Relaxed structures: NbNi2Ga

In NbNi2Ga, one Nb atom in 8 was replaced by Hf or Ta. All runs used one cell of 32 atoms, in which the atoms and the lattice relaxed.

NbNi2Ga (Fm-3m), relaxed in r2SCAN (VASP):
{"group": "Fm-3m", "cell": {"a": 5.932}, "sites": [["Ga", "4b", 0, 0, 0.5], ["Nb", "4a", 0, 0, 0], ["Ni", "8c", 0.25, 0.25, 0.25]]}

Hf substituting for Nb in NbNi2Ga (Fm-3m), 1 in 8, relaxed in r2SCAN (VASP):
{"group": "Fm-3m", "cell": {"a": 11.885}, "sites": [["Ga", "8c", 0.25, 0.25, 0.25], ["Ga", "24e", 0, 0, 0.2504], ["Hf", "4a", 0, 0, 0], ["Nb", "4b", 0, 0, 0.5], ["Nb", "24d", 0, 0.25, 0.25], ["Ni", "32f", 0.125, 0.125, 0.375], ["Ni", "32f", 0.1273, 0.1273, 0.1273]]}

Hf substituting for Nb in NbNi2Ga (Fm-3m), 1 in 8, relaxed in PBEsol (VASP):
{"group": "Fm-3m", "cell": {"a": 11.836}, "sites": [["Ga", "8c", 0.25, 0.25, 0.25], ["Ga", "24e", 0, 0, 0.2505], ["Hf", "4a", 0, 0, 0], ["Nb", "4b", 0, 0, 0.5], ["Nb", "24d", 0, 0.25, 0.25], ["Ni", "32f", 0.1251, 0.1251, 0.3749], ["Ni", "32f", 0.1272, 0.1272, 0.1272]]}

Ta substituting for Nb in NbNi2Ga (Fm-3m), 1 in 8, relaxed in r2SCAN (VASP):
{"group": "Fm-3m", "cell": {"a": 11.862}, "sites": [["Ga", "8c", 0.25, 0.25, 0.25], ["Ga", "24e", 0, 0, 0.2504], ["Nb", "4b", 0, 0, 0.5], ["Nb", "24d", 0, 0.25, 0.25], ["Ni", "32f", 0.1243, 0.1243, 0.1243], ["Ni", "32f", 0.1252, 0.1252, 0.3748], ["Ta", "4a", 0, 0, 0]]}

Ta substituting for Nb in NbNi2Ga (Fm-3m), 1 in 8, relaxed in PBEsol (VASP):
{"group": "Fm-3m", "cell": {"a": 11.814}, "sites": [["Ga", "8c", 0.25, 0.25, 0.25], ["Ga", "24e", 0, 0, 0.2506], ["Nb", "4b", 0, 0, 0.5], ["Nb", "24d", 0, 0.25, 0.25], ["Ni", "32f", 0.1243, 0.1243, 0.1243], ["Ni", "32f", 0.1252, 0.1252, 0.3748], ["Ta", "4a", 0, 0, 0]]}
